Relaxed structures: Cd3Zn2S5

Films of Cd3Zn2S5 with (100) faces were cut to different thicknesses. Each has the bulk's composition, and bare surfaces. Indices refer to the conventional cell of the ordered crystal (C2). On the cubic axes of the simpler crystal in which Zn and Cd aren't told apart, (100) is of the type {310}. The in-plane lattice was held at the bulk's, and all atoms relaxed.

Cd3Zn2S5 (C2), relaxed in HSE06:
{"group": "C2", "cell": {"a": 12.666, "b": 5.706, "c": 8.966, "beta": 134.53}, "sites": [["Cd", "2a", 0, 0.9997, 0], ["Cd", "4c", 0.0945, 0.5, 0.7914], ["S", "2b", 0, 0.2173, 0.5], ["S", "4c", 0.1171, 0.7503, 0.3199], ["S", "4c", 0.2064, 0.2675, 0.1159], ["Zn", "4c", 0.1986, 0.9986, 0.5948]]}

Cd3Zn2S5 (C2), relaxed in PBEsol:
{"group": "C2", "cell": {"a": 12.511, "b": 5.642, "c": 8.857, "beta": 134.46}, "sites": [["Cd", "2a", 0, 0.9991, 0], ["Cd", "4c", 0.0943, 0.5, 0.7908], ["S", "2b", 0, 0.2154, 0.5], ["S", "4c", 0.118, 0.7503, 0.3209], ["S", "4c", 0.2066, 0.2687, 0.1166], ["Zn", "4c", 0.1985, 0.9987, 0.5945]]}

The (100) surface of Cd3Zn2S5 (C2), 4.5 Å film, relaxed in HSE06:
10
Lattice="5.7061 0 0 0 8.9658 0 0 0 16.69" pbc="T T F"
S 1.928 3.087 6.381
S 4.111 6.458 7.339
Cd 0.005 2.46 7.62
Zn 2.669 1.464 7.892
Cd 2.876 4.435 8.345
S 1.096 8.918 8.345
Zn 2.669 7.407 8.798
Cd 0.005 6.411 9.07
S 4.111 2.412 9.351
S 1.928 5.784 10.309

The (100) surface of Cd3Zn2S5 (C2), 4.5 Å film, relaxed in PBEsol:
10
Lattice="5.6423 0 0 0 8.857 0 0 0 16.69" pbc="T T F"
S 1.909 3.043 6.393
S 4.061 6.38 7.29
Cd 0.016 2.457 7.683
Zn 2.642 1.451 7.928
Cd 2.844 4.381 8.345
S 1.06 8.81 8.345
Zn 2.642 7.312 8.762
Cd 0.016 6.306 9.007
S 4.061 2.383 9.4
S 1.909 5.72 10.297

The (100) surface of Cd3Zn2S5 (C2), 4.5 Å film, relaxed in r2SCAN:
10
Lattice="5.6897 0 0 0 8.9199 0 0 0 16.69" pbc="T T F"
S 1.927 3.061 6.379
S 4.096 6.433 7.311
Cd 0.005 2.457 7.641
Zn 2.662 1.463 7.914
Cd 2.862 4.413 8.345
S 1.095 8.873 8.345
Zn 2.662 7.363 8.776
Cd 0.005 6.369 9.049
S 4.096 2.392 9.379
S 1.927 5.764 10.311

The (100) surface of Cd3Zn2S5 (C2), 8.9 Å film, relaxed in HSE06:
20
Lattice="5.7061 0 0 0 8.9658 0 0 0 21.155" pbc="T T F"
S 1.666 3.327 6.04
S 4.334 6.309 7.177
Cd 0.215 2.262 7.526
Zn 2.798 7.734 7.555
Cd 2.819 4.343 7.916
S 1.366 0.036 8.54
S 4.23 2.572 9.301
Cd 5.513 7.042 9.3
S 1.328 5.162 10.012
Zn 2.835 0.875 10.232
Zn 5.688 3.465 10.922
S 4.181 8.144 11.143
S 1.377 1.768 11.854
Cd 2.66 6.264 11.855
S 4.219 4.304 12.615
Cd 5.672 8.963 13.239
Cd 3.068 2.078 13.629
Zn 5.651 5.572 13.6
S 1.481 6.997 13.978
S 4.519 1.013 15.115

The (100) surface of Cd3Zn2S5 (C2), 8.9 Å film, relaxed in PBEsol:
20
Lattice="5.6423 0 0 0 8.857 0 0 0 21.155" pbc="T T F"
S 1.619 3.344 6.069
S 4.314 6.204 7.189
Cd 0.21 2.287 7.58
Zn 2.795 7.607 7.647
Cd 2.778 4.297 7.962
S 1.352 0.048 8.544
S 4.165 2.544 9.331
Cd 5.461 6.958 9.301
S 1.318 5.093 10.027
Zn 2.788 0.855 10.226
Zn 5.609 3.432 10.929
S 4.139 8.051 11.128
S 1.344 1.744 11.824
Cd 2.64 6.186 11.854
S 4.173 4.239 12.611
Cd 5.6 8.848 13.193
Zn 5.617 5.537 13.508
Cd 3.031 2.001 13.575
S 1.493 6.941 13.966
S 4.44 0.943 15.086

The (100) surface of Cd3Zn2S5 (C2), 8.9 Å film, relaxed in r2SCAN:
20
Lattice="5.6897 0 0 0 8.9199 0 0 0 21.155" pbc="T T F"
S 1.658 3.323 6.033
S 4.332 6.278 7.171
Cd 0.201 2.289 7.535
Zn 2.808 7.685 7.602
Cd 2.805 4.324 7.925
S 1.373 0.047 8.538
S 4.208 2.559 9.319
Cd 5.502 7.014 9.301
S 1.32 5.123 10.014
Zn 2.818 0.873 10.23
Zn 5.662 3.445 10.925
S 4.165 8.115 11.141
S 1.364 1.759 11.836
Cd 2.657 6.224 11.854
S 4.218 4.271 12.617
Cd 5.65 8.914 13.23
Cd 3.046 2.029 13.62
Zn 5.653 5.552 13.553
S 1.487 6.96 13.984
S 4.503 0.995 15.122

The (100) surface of Cd3Zn2S5 (C2), 13.4 Å film, relaxed in HSE06:
30
Lattice="5.7061 0 0 0 8.9658 0 0 0 25.6199" pbc="T T F"
S 1.652 3.332 6.05
S 4.347 6.29 7.118
Zn 2.838 7.742 7.52
Cd 0.201 2.303 7.561
Cd 2.82 4.351 7.913
S 1.381 0.038 8.483
Cd 5.59 6.99 9.211
S 4.233 2.62 9.348
S 1.37 5.138 10.029
Zn 2.836 0.895 10.18
Zn 5.693 3.491 11
S 4.126 8.067 10.977
S 1.398 1.774 11.818
Cd 2.801 6.092 11.885
S 4.457 4.388 12.81
Cd 5.696 8.871 12.81
Cd 2.801 2.683 13.735
S 1.398 7.001 13.802
S 4.126 0.708 14.643
Zn 5.693 5.284 14.62
Zn 2.836 7.88 15.44
S 1.37 3.638 15.591
S 4.233 6.156 16.272
Cd 5.59 1.786 16.409
S 1.381 8.738 17.137
Cd 2.82 4.424 17.707
Zn 2.838 1.034 18.1
Cd 0.201 6.472 18.059
S 4.347 2.485 18.502
S 1.652 5.443 19.57

The (100) surface of Cd3Zn2S5 (C2), 13.4 Å film, relaxed in PBEsol:
30
Lattice="5.6423 0 0 0 8.857 0 0 0 25.6199" pbc="T T F"
S 1.605 3.354 6.102
S 4.326 6.195 7.159
Cd 0.193 2.338 7.637
Zn 2.83 7.621 7.639
Cd 2.782 4.313 7.98
S 1.364 0.061 8.513
Cd 5.538 6.917 9.243
S 4.168 2.597 9.404
S 1.356 5.072 10.064
Zn 2.792 0.878 10.199
Zn 5.628 3.448 11.02
S 4.076 7.975 10.993
S 1.382 1.755 11.821
Cd 2.774 6.017 11.902
S 4.423 4.334 12.81
Cd 5.634 8.763 12.81
Cd 2.774 2.652 13.718
S 1.382 6.914 13.799
S 4.076 0.694 14.627
Zn 5.628 5.221 14.6
Zn 2.792 7.791 15.421
S 1.356 3.597 15.556
S 4.168 6.072 16.216
Cd 5.538 1.752 16.377
S 1.364 8.608 17.107
Cd 2.782 4.356 17.64
Zn 2.83 1.048 17.981
Cd 0.193 6.33 17.983
S 4.326 2.474 18.461
S 1.605 5.314 19.518

The (100) surface of Cd3Zn2S5 (C2), 13.4 Å film, relaxed in r2SCAN:
30
Lattice="5.6897 0 0 0 8.9199 0 0 0 25.6199" pbc="T T F"
S 1.639 3.343 6.05
S 4.344 6.27 7.117
Cd 0.187 2.342 7.579
Zn 2.845 7.701 7.573
Cd 2.809 4.342 7.926
S 1.386 0.061 8.485
Cd 5.58 6.97 9.217
S 4.211 2.615 9.376
S 1.361 5.107 10.037
Zn 2.82 0.898 10.183
Zn 5.678 3.473 11.005
S 4.104 8.039 10.978
S 1.395 1.772 11.812
Cd 2.797 6.055 11.889
S 4.466 4.365 12.81
Cd 5.682 8.825 12.81
Cd 2.797 2.675 13.73
S 1.395 6.959 13.808
S 4.104 0.691 14.642
Zn 5.678 5.258 14.615
Zn 2.82 7.833 15.437
S 1.361 3.624 15.583
S 4.211 6.115 16.244
Cd 5.58 1.76 16.403
S 1.386 8.669 17.135
Cd 2.809 4.388 17.694
Zn 2.845 1.029 18.047
Cd 0.187 6.389 18.041
S 4.344 2.46 18.503
S 1.639 5.388 19.57

The (100) surface of Cd3Zn2S5 (C2), 17.9 Å film, relaxed in HSE06:
40
Lattice="5.7061 0 0 0 8.9658 0 0 0 30.0849" pbc="T T F"
S 1.658 3.357 6.03
S 4.358 6.279 7.091
Cd 0.194 2.322 7.525
Zn 2.845 7.729 7.48
Cd 2.821 4.355 7.909
S 1.388 0.035 8.429
Cd 5.597 6.995 9.178
S 4.239 2.619 9.324
S 1.378 5.152 10.02
Zn 2.837 0.885 10.13
S 4.127 8.065 10.946
Zn 5.705 3.495 10.973
S 1.406 1.759 11.773
Cd 2.79 6.116 11.891
S 4.46 4.402 12.774
Cd 5.694 8.866 12.78
Cd 2.861 2.634 13.662
S 1.407 7.031 13.826
S 4.162 0.687 14.642
Zn 5.692 5.308 14.587
S 1.309 3.557 15.443
Zn 2.839 7.903 15.498
S 4.26 6.18 16.259
Cd 0.008 1.611 16.423
Cd 2.841 4.345 17.305
S 1.607 8.808 17.311
Cd 5.643 7.095 18.194
S 4.259 2.485 18.312
Zn 2.852 0.749 19.112
S 1.274 5.146 19.139
Zn 5.69 3.36 19.954
S 4.231 8.059 20.065
S 1.386 1.626 20.761
Cd 2.744 6.215 20.907
S 4.241 4.21 21.656
Cd 5.674 8.855 22.176
Cd 3.047 1.923 22.56
Zn 5.698 5.481 22.605
S 1.505 6.932 22.993
S 4.511 0.888 24.054

The (100) surface of Cd3Zn2S5 (C2), 17.9 Å film, relaxed in PBEsol:
40
Lattice="5.6423 0 0 0 8.857 0 0 0 30.0849" pbc="T T F"
S 1.613 3.367 6.111
S 4.335 6.186 7.157
Cd 0.198 2.342 7.637
Zn 2.834 7.611 7.626
Cd 2.788 4.314 7.997
S 1.368 0.054 8.494
Cd 5.541 6.916 9.241
S 4.177 2.595 9.408
S 1.365 5.082 10.08
Zn 2.795 0.87 10.18
Zn 5.637 3.454 11.025
S 4.076 7.973 10.989
S 1.388 1.744 11.803
Cd 2.758 6.04 11.933
S 4.422 4.354 12.804
Cd 5.633 8.761 12.805
Cd 2.83 2.608 13.676
S 1.39 6.945 13.849
S 4.11 0.676 14.648
Zn 5.629 5.246 14.594
S 1.289 3.518 15.437
Zn 2.808 7.805 15.491
S 4.211 6.105 16.236
Cd 0.009 1.585 16.409
Cd 2.812 4.289 17.28
S 1.601 8.696 17.281
Cd 5.579 7.01 18.151
S 4.209 2.449 18.282
Zn 2.816 0.739 19.06
S 1.255 5.078 19.096
Zn 5.616 3.323 19.905
S 4.186 7.968 20.005
S 1.356 1.599 20.677
Cd 2.719 6.135 20.844
S 4.19 4.139 21.591
Cd 5.609 8.737 22.087
Cd 3.019 1.852 22.448
Zn 0.013 5.44 22.459
S 1.514 6.864 22.927
S 4.434 0.827 23.974

The (100) surface of Cd3Zn2S5 (C2), 17.9 Å film, relaxed in r2SCAN:
40
Lattice="5.6897 0 0 0 8.9199 0 0 0 30.0849" pbc="T T F"
S 1.647 3.354 6.042
S 4.354 6.257 7.099
Zn 2.849 7.687 7.542
Cd 0.19 2.344 7.56
Cd 2.814 4.341 7.928
S 1.39 0.052 8.448
Cd 5.582 6.967 9.198
S 4.221 2.612 9.361
S 1.371 5.118 10.036
Zn 2.822 0.888 10.144
Zn 5.687 3.479 10.989
S 4.105 8.037 10.957
S 1.399 1.759 11.773
Cd 2.778 6.082 11.906
S 4.465 4.387 12.783
Cd 5.68 8.824 12.787
Cd 2.855 2.629 13.662
S 1.403 6.994 13.845
S 4.142 0.678 14.648
Zn 5.677 5.284 14.589
S 1.297 3.545 15.437
Zn 2.832 7.859 15.496
S 4.248 6.149 16.24
Cd 0.011 1.594 16.423
Cd 2.835 4.319 17.297
S 1.62 8.756 17.302
Cd 5.623 7.061 18.179
S 4.244 2.464 18.312
Zn 2.842 0.744 19.095
S 1.26 5.105 19.128
Zn 5.667 3.335 19.941
S 4.216 8.025 20.049
S 1.376 1.611 20.724
Cd 2.737 6.175 20.887
S 4.235 4.171 21.637
Cd 5.659 8.802 22.157
Cd 3.035 1.879 22.525
Zn 0.004 5.456 22.543
S 1.509 6.885 22.986
S 4.492 0.869 24.043
